Relaxed structures: HgZnSeTe

In HgZnSeTe, one Hg atom in 8 (next to 3 Se and 1 Te) was replaced by Cu, In or Tl. All runs used one cell of 32 atoms, in which the atoms and the lattice relaxed.

HgZnSeTe (R3m), relaxed in SOGGA (VASP):
{"group": "R3m", "cell": {"a": 4.302, "c": 42.037}, "sites": [["Hg", "3a", 0, 0, 0.2474], ["Hg", "3a", 0, 0, 0.999], ["Se", "3a", 0, 0, 0.3101], ["Se", "3a", 0, 0, 0.5593], ["Te", "3a", 0, 0, 0.0654], ["Te", "3a", 0, 0, 0.8147], ["Zn", "3a", 0, 0, 0.5017], ["Zn", "3a", 0, 0, 0.7524]]}

HgZnSeTe (R3m), relaxed in r2SCAN+SOC (our DFT code):
{"group": "R3m", "cell": {"a": 4.342, "c": 42.426}, "sites": [["Hg", "3a", 0, 0, 0.2475], ["Hg", "3a", 0, 0, 0.9988], ["Se", "3a", 0, 0, 0.3101], ["Se", "3a", 0, 0, 0.5595], ["Te", "3a", 0, 0, 0.0652], ["Te", "3a", 0, 0, 0.8147], ["Zn", "3a", 0, 0, 0.5019], ["Zn", "3a", 0, 0, 0.7524]]}

HgZnSeTe (R3m), relaxed in HSE06 (our DFT code):
{"group": "R3m", "cell": {"a": 4.357, "c": 42.596}, "sites": [["Hg", "3a", 0, 0, 0.0013], ["Hg", "3a", 0, 0, 0.7524], ["Se", "3a", 0, 0, 0.4403], ["Se", "3a", 0, 0, 0.6899], ["Te", "3a", 0, 0, 0.1853], ["Te", "3a", 0, 0, 0.9351], ["Zn", "3a", 0, 0, 0.2478], ["Zn", "3a", 0, 0, 0.498]]}

Cu substituting for Hg (next to 3 Se and 1 Te) in HgZnSeTe (R3m), 1 in 8, relaxed in r2SCAN (our DFT code):
{"group": "R3m", "cell": {"a": 8.61, "c": 42.298}, "sites": [["Cu", "3a", 0, 0, 0.5021], ["Hg", "3a", 0, 0, 0.2526], ["Hg", "9b", 0, 0.5, 0.2497], ["Hg", "9b", 0.007, 0.5035, 0.5021], ["Se", "3a", 0, 0, 0.1901], ["Se", "3a", 0, 0, 0.9399], ["Se", "9b", 0.0258, 0.5129, 0.1876], ["Se", "9b", 0.1677, 0.3354, 0.274], ["Te", "3a", 0, 0, 0.44], ["Te", "3a", 0, 0, 0.6857], ["Te", "9b", 0.1669, 0.3339, 0.7685], ["Te", "9b", 0.1671, 0.3341, 0.0193], ["Zn", "3a", 0, 0, 0.748], ["Zn", "3a", 0, 0, 0.998], ["Zn", "9b", 0.1667, 0.3334, 0.3314], ["Zn", "9b", 0.1708, 0.3416, 0.082]]}

Cu substituting for Hg (next to 3 Se and 1 Te) in HgZnSeTe (R3m), 1 in 8, relaxed in PBEsol (our DFT code):
{"group": "R3m", "cell": {"a": 8.54, "c": 41.951}, "sites": [["Cu", "3a", 0, 0, 0.9979], ["Hg", "3a", 0, 0, 0.2476], ["Hg", "9b", 0.1667, 0.3334, 0.5836], ["Hg", "9b", 0.1704, 0.3408, 0.3311], ["Se", "3a", 0, 0, 0.3101], ["Se", "3a", 0, 0, 0.5603], ["Se", "9b", 0.0019, 0.5009, 0.5596], ["Se", "9b", 0.1799, 0.3598, 0.6458], ["Te", "3a", 0, 0, 0.0596], ["Te", "3a", 0, 0, 0.8143], ["Te", "9b", 0.0007, 0.5004, 0.0647], ["Te", "9b", 0.0008, 0.5004, 0.8139], ["Zn", "3a", 0, 0, 0.5021], ["Zn", "3a", 0, 0, 0.7519], ["Zn", "9b", 0.0086, 0.5043, 0.7513], ["Zn", "9b", 0.1667, 0.3334, 0.8353]]}

Cu substituting for Hg (next to 3 Se and 1 Te) in HgZnSeTe (R3m), 1 in 8, relaxed in SOGGA (VASP):
{"group": "R3m", "cell": {"a": 8.513, "c": 41.837}, "sites": [["Cu", "3a", 0, 0, 0.0021], ["Hg", "3a", 0, 0, 0.7524], ["Hg", "9b", 0.0076, 0.5038, 0.0021], ["Hg", "9b", 0.1667, 0.3334, 0.083], ["Se", "3a", 0, 0, 0.4398], ["Se", "3a", 0, 0, 0.6898], ["Se", "9b", 0.0264, 0.5132, 0.6875], ["Se", "9b", 0.1677, 0.3353, 0.7738], ["Te", "3a", 0, 0, 0.1858], ["Te", "3a", 0, 0, 0.9405], ["Te", "9b", 0.1671, 0.3341, 0.5194], ["Te", "9b", 0.1671, 0.3342, 0.2686], ["Zn", "3a", 0, 0, 0.2481], ["Zn", "3a", 0, 0, 0.498], ["Zn", "9b", 0, 0.5, 0.4981], ["Zn", "9b", 0.1711, 0.3421, 0.5821]]}

Cu substituting for Hg (next to 3 Se and 1 Te) in HgZnSeTe (R3m), 1 in 8, relaxed in r2SCAN+SOC (our DFT code):
{"group": "R3m", "cell": {"a": 8.607, "c": 42.133}, "sites": [["Cu", "3a", 0, 0, 0.4976], ["Hg", "3a", 0, 0, 0.7481], ["Hg", "9b", 0.1667, 0.3335, 0.0835], ["Hg", "9b", 0.1711, 0.3421, 0.8307], ["Se", "3a", 0, 0, 0.0604], ["Se", "3a", 0, 0, 0.8105], ["Se", "9b", 0.0012, 0.5006, 0.0598], ["Se", "9b", 0.1792, 0.3584, 0.1458], ["Te", "3a", 0, 0, 0.3145], ["Te", "3a", 0, 0, 0.5599], ["Te", "9b", 0.0004, 0.5002, 0.5646], ["Te", "9b", 0.0008, 0.5004, 0.314], ["Zn", "3a", 0, 0, 0.0022], ["Zn", "3a", 0, 0, 0.2518], ["Zn", "9b", 0.0078, 0.5039, 0.251], ["Zn", "9b", 0.1667, 0.3335, 0.3355]]}

In substituting for Hg (next to 3 Se and 1 Te) in HgZnSeTe (R3m), 1 in 8, relaxed in r2SCAN (our DFT code):
{"group": "R3m", "cell": {"a": 8.746, "c": 42.468}, "sites": [["Hg", "3a", 0, 0, 0.2542], ["Hg", "9b", 0.001, 0.5005, 0.254], ["Hg", "9b", 0.1704, 0.3408, 0.8338], ["In", "3a", 0, 0, 0.5035], ["Se", "3a", 0, 0, 0.1907], ["Se", "3a", 0, 0, 0.9401], ["Se", "9b", 0.0001, 0.5001, 0.9406], ["Se", "9b", 0.0019, 0.501, 0.1894], ["Te", "3a", 0, 0, 0.4353], ["Te", "3a", 0, 0, 0.6848], ["Te", "9b", 0.0006, 0.5003, 0.4339], ["Te", "9b", 0.1669, 0.3339, 0.0184], ["Zn", "3a", 0, 0, 0.7469], ["Zn", "3a", 0, 0, 0.9979], ["Zn", "9b", 0.0019, 0.501, 0.7472], ["Zn", "9b", 0.1667, 0.3335, 0.3314]]}

In substituting for Hg (next to 3 Se and 1 Te) in HgZnSeTe (R3m), 1 in 8, relaxed in PBEsol (our DFT code):
{"group": "R3m", "cell": {"a": 8.675, "c": 42.125}, "sites": [["Hg", "3a", 0, 0, 0.254], ["Hg", "9b", 0.0008, 0.5004, 0.2539], ["Hg", "9b", 0.1699, 0.3398, 0.8339], ["In", "3a", 0, 0, 0.5034], ["Se", "3a", 0, 0, 0.1905], ["Se", "3a", 0, 0, 0.9401], ["Se", "9b", 0.0001, 0.5001, 0.9405], ["Se", "9b", 0.167, 0.334, 0.5229], ["Te", "3a", 0, 0, 0.435], ["Te", "3a", 0, 0, 0.6849], ["Te", "9b", 0.0006, 0.5003, 0.434], ["Te", "9b", 0.1669, 0.3338, 0.0184], ["Zn", "3a", 0, 0, 0.7471], ["Zn", "3a", 0, 0, 0.998], ["Zn", "9b", 0.0018, 0.5009, 0.7473], ["Zn", "9b", 0.1667, 0.3334, 0.3315]]}

In substituting for Hg (next to 3 Se and 1 Te) in HgZnSeTe (R3m), 1 in 8, relaxed in SOGGA (VASP):
{"group": "R3m", "cell": {"a": 8.651, "c": 41.995}, "sites": [["Hg", "3a", 0, 0, 0.254], ["Hg", "9b", 0.0007, 0.5004, 0.2538], ["Hg", "9b", 0.17, 0.34, 0.8338], ["In", "3a", 0, 0, 0.5035], ["Se", "3a", 0, 0, 0.1905], ["Se", "3a", 0, 0, 0.9402], ["Se", "9b", 0.1667, 0.3333, 0.2738], ["Se", "9b", 0.1671, 0.3343, 0.5229], ["Te", "3a", 0, 0, 0.4351], ["Te", "3a", 0, 0, 0.6849], ["Te", "9b", 0.0006, 0.5003, 0.434], ["Te", "9b", 0.1669, 0.3339, 0.0184], ["Zn", "3a", 0, 0, 0.7471], ["Zn", "3a", 0, 0, 0.9981], ["Zn", "9b", 0.0015, 0.5007, 0.7474], ["Zn", "9b", 0.1667, 0.3334, 0.3315]]}

In substituting for Hg (next to 3 Se and 1 Te) in HgZnSeTe (R3m), 1 in 8, relaxed in r2SCAN+SOC (our DFT code):
{"group": "R3m", "cell": {"a": 8.734, "c": 42.377}, "sites": [["Hg", "3a", 0, 0, 0.246], ["Hg", "9b", 0.0071, 0.5035, 0.9993], ["Hg", "9b", 0.1671, 0.3343, 0.5794], ["In", "3a", 0, 0, 0.9963], ["Se", "3a", 0, 0, 0.3094], ["Se", "3a", 0, 0, 0.5601], ["Se", "9b", 0.1668, 0.3335, 0.893], ["Se", "9b", 0.167, 0.334, 0.6438], ["Te", "3a", 0, 0, 0.0646], ["Te", "3a", 0, 0, 0.8152], ["Te", "9b", 0.0005, 0.5002, 0.815], ["Te", "9b", 0.167, 0.3339, 0.3991], ["Zn", "3a", 0, 0, 0.5022], ["Zn", "3a", 0, 0, 0.7529], ["Zn", "9b", 0.0001, 0.5001, 0.5021], ["Zn", "9b", 0.1677, 0.3353, 0.086]]}

In substituting for Hg (next to 3 Se and 1 Te) in HgZnSeTe (R3m), 1 in 8, relaxed in HSE06 (our DFT code):
{"group": "R3m", "cell": {"a": 8.765, "c": 42.592}, "sites": [["Hg", "3a", 0, 0, 0.2535], ["Hg", "9b", 0.0014, 0.5007, 0.2538], ["Hg", "9b", 0.1699, 0.3398, 0.8342], ["In", "3a", 0, 0, 0.5036], ["Se", "3a", 0, 0, 0.1903], ["Se", "3a", 0, 0, 0.9397], ["Se", "9b", 0.0005, 0.5002, 0.9401], ["Se", "9b", 0.0019, 0.501, 0.1894], ["Te", "3a", 0, 0, 0.4357], ["Te", "3a", 0, 0, 0.6849], ["Te", "9b", 0.0007, 0.5004, 0.4345], ["Te", "9b", 0.1669, 0.3339, 0.0184], ["Zn", "3a", 0, 0, 0.7471], ["Zn", "3a", 0, 0, 0.9977], ["Zn", "9b", 0.0024, 0.5012, 0.7475], ["Zn", "9b", 0.1667, 0.3334, 0.3312]]}

Tl substituting for Hg (next to 3 Se and 1 Te) in HgZnSeTe (R3m), 1 in 8, relaxed in r2SCAN (our DFT code):
{"group": "R3m", "cell": {"a": 8.731, "c": 42.765}, "sites": [["Hg", "3a", 0, 0, 0.2473], ["Hg", "9b", 0.0018, 0.5009, 0.2463], ["Hg", "9b", 0.0031, 0.5016, 0.9999], ["Se", "3a", 0, 0, 0.31], ["Se", "3a", 0, 0, 0.5583], ["Se", "9b", 0.0151, 0.5075, 0.3087], ["Se", "9b", 0.1668, 0.3335, 0.8925], ["Te", "3a", 0, 0, 0.0677], ["Te", "3a", 0, 0, 0.8148], ["Te", "9b", 0.0004, 0.5002, 0.0659], ["Te", "9b", 0.1668, 0.3336, 0.1484], ["Tl", "3a", 0, 0, 0.997], ["Zn", "3a", 0, 0, 0.5015], ["Zn", "3a", 0, 0, 0.7528], ["Zn", "9b", 0, 0.5, 0.5019], ["Zn", "9b", 0.1671, 0.3342, 0.0867]]}

Tl substituting for Hg (next to 3 Se and 1 Te) in HgZnSeTe (R3m), 1 in 8, relaxed in PBEsol (our DFT code):
{"group": "R3m", "cell": {"a": 8.673, "c": 42.319}, "sites": [["Hg", "3a", 0, 0, 0.2534], ["Hg", "9b", 0.1675, 0.335, 0.5872], ["Hg", "9b", 0.1691, 0.3382, 0.8335], ["Se", "3a", 0, 0, 0.1902], ["Se", "3a", 0, 0, 0.9413], ["Se", "9b", 0.1669, 0.3337, 0.2738], ["Se", "9b", 0.1743, 0.3487, 0.5242], ["Te", "3a", 0, 0, 0.4329], ["Te", "3a", 0, 0, 0.6851], ["Te", "9b", 0.1668, 0.3336, 0.0182], ["Te", "9b", 0.1668, 0.3336, 0.7674], ["Tl", "3a", 0, 0, 0.5035], ["Zn", "3a", 0, 0, 0.7473], ["Zn", "3a", 0, 0, 0.9986], ["Zn", "9b", 0.0009, 0.5004, 0.7469], ["Zn", "9b", 0.1668, 0.3336, 0.3314]]}

Tl substituting for Hg (next to 3 Se and 1 Te) in HgZnSeTe (R3m), 1 in 8, relaxed in SOGGA (VASP):
{"group": "R3m", "cell": {"a": 8.646, "c": 42.173}, "sites": [["Hg", "3a", 0, 0, 0.2536], ["Hg", "9b", 0.1675, 0.335, 0.5871], ["Hg", "9b", 0.1693, 0.3387, 0.8334], ["Se", "3a", 0, 0, 0.1903], ["Se", "3a", 0, 0, 0.9413], ["Se", "9b", 0.1669, 0.3338, 0.2738], ["Se", "9b", 0.1741, 0.3481, 0.5241], ["Te", "3a", 0, 0, 0.4331], ["Te", "3a", 0, 0, 0.6851], ["Te", "9b", 0.1668, 0.3336, 0.7673], ["Te", "9b", 0.1668, 0.3337, 0.0182], ["Tl", "3a", 0, 0, 0.5035], ["Zn", "3a", 0, 0, 0.7473], ["Zn", "3a", 0, 0, 0.9987], ["Zn", "9b", 0.0008, 0.5004, 0.7469], ["Zn", "9b", 0.1669, 0.3337, 0.3315]]}

Tl substituting for Hg (next to 3 Se and 1 Te) in HgZnSeTe (R3m), 1 in 8, relaxed in r2SCAN+SOC (our DFT code):
{"group": "R3m", "cell": {"a": 8.72, "c": 42.658}, "sites": [["Hg", "3a", 0, 0, 0.7526], ["Hg", "9b", 0.1675, 0.335, 0.0869], ["Hg", "9b", 0.1682, 0.3365, 0.3337], ["Se", "3a", 0, 0, 0.4414], ["Se", "3a", 0, 0, 0.69], ["Se", "9b", 0.0002, 0.5001, 0.4406], ["Se", "9b", 0.174, 0.3481, 0.0245], ["Te", "3a", 0, 0, 0.1852], ["Te", "3a", 0, 0, 0.9325], ["Te", "9b", 0.0003, 0.5001, 0.1849], ["Te", "9b", 0.1668, 0.3337, 0.2678], ["Tl", "3a", 0, 0, 0.0031], ["Zn", "3a", 0, 0, 0.2474], ["Zn", "3a", 0, 0, 0.4984], ["Zn", "9b", 0.0012, 0.5006, 0.2468], ["Zn", "9b", 0.1667, 0.3334, 0.8313]]}

Tl substituting for Hg (next to 3 Se and 1 Te) in HgZnSeTe (R3m), 1 in 8, relaxed in HSE06 (our DFT code):
{"group": "R3m", "cell": {"a": 8.761, "c": 42.758}, "sites": [["Hg", "3a", 0, 0, 0.7472], ["Hg", "9b", 0.002, 0.501, 0.7465], ["Hg", "9b", 0.0039, 0.5019, 0.4994], ["Se", "3a", 0, 0, 0.059], ["Se", "3a", 0, 0, 0.8101], ["Se", "9b", 0.0001, 0.5001, 0.0599], ["Se", "9b", 0.0144, 0.5072, 0.8092], ["Te", "3a", 0, 0, 0.3149], ["Te", "3a", 0, 0, 0.5665], ["Te", "9b", 0.0001, 0.5, 0.3151], ["Te", "9b", 0.0004, 0.5002, 0.5654], ["Tl", "3a", 0, 0, 0.4961], ["Zn", "3a", 0, 0, 0.0017], ["Zn", "3a", 0, 0, 0.2525], ["Zn", "9b", 0.0001, 0.5001, 0.0022], ["Zn", "9b", 0.167, 0.3339, 0.5863]]}
